Crystal record: BaMgPt2Zn (I-4m2)

This crystal was derived from BaMgPt2Al (I-4m2) by replacing Al by Zn.

How was it computed?
The geometry is from r2SCAN (our DFT code, 500 eV cutoff) under symmetry constraints. Values from the hybrid HSE06 (our DFT code) follow a separate relaxation.

Computing times, on virtual CPUs of a shared AMD EPYC server
Method | k-points | One run
r2SCAN (our DFT code) | 9×9×9 | 63 s on 1 CPU
TM (VASP) | 9×9×9 | not given
SCAN (GPAW) | 9×9×9 | not given
HSE06 (our DFT code) | 7×7×7 | 69 s on 4 CPUs
One run is the wall time to compute the 5-atom cell from scratch, at fixed geometry with those k-points, plus any analysis of its bands, orbitals and charges, which differs between methods.

The plasma energy is the unscreened one, from the bands' slopes on the Fermi surface, which was sampled on a fine grid of its own, and not on the k-mesh. It is not the plasmon's energy, which is shifted by transitions between bands. Among metals that have been measured, Drude fits to optical data mostly come within 10% of such values for simple and noble metals. They are up to about 40% lower for transition metals and their compounds, and lower still for strongly correlated ones. The mean over directions is a root mean square. Spin-orbit coupling can matter with Pt: in tests on metals with 5d elements, it lowered the plasma energy by 5% typically and 17% at most. The resistivity is only the part that phonons cause in a perfect, ordered crystal, by the Boltzmann equation with harmonic phonons and no thermal expansion. In tests, half of 74 compounds measured 1.1 to 2 times r2SCAN's value, or 1.2 to 2.1 times PBEsol's, in part from their defects. A quarter measured more, carbides often several times as much, and a few about a third less than was computed. Spin-orbit coupling is left out, and can matter with Pt: in tests with Ta, W, Re, Ir and Pt, leaving it out put the resistivity 4 to 36% low. The mean over directions is the inverse of the mean conductivity, and is near a polycrystal's value. HSE06 tends to make a metal's bands too wide and its moments too large, so a GGA is often nearer to measurement.

Where are the atoms?
{"space_group": "I-4m2 (No. 119)", "abc_angstrom": [4.316, 4.316, 11.614], "angles": [90, 90, 90], "sites": [["Mg", "2d", 0.5, 0, 0.25], ["Zn", "2c", 0, 0.5, 0.25], ["Ba", "2a", 0, 0, 0], ["Pt", "4e", 0, 0, 0.3821]]}

What does the calculation predict?
Property | Method and value
Formation energy (eV/atom) | r2SCAN gives −0.773, HSE06 gives −0.780
Volume per atom (Å³) | r2SCAN gives 21.64, HSE06 gives 21.90
Resistivity from phonons at 300 K (mean over directions), in μΩ cm | r2SCAN gives 18.1
Drude plasma energy (mean over directions), in eV | r2SCAN gives 3.93

It has no band gap in r2SCAN. It has none in HSE06 either. TM in the program VASP disagrees on the formation energy, giving −0.551 eV/atom. Local-orbital optB88-vdW in the program CP2K has no result, as it failed a test of convergence.

What is known of its stability?
At 0 K, r2SCAN finds no imaginary vibration in a supercell of 135 atoms.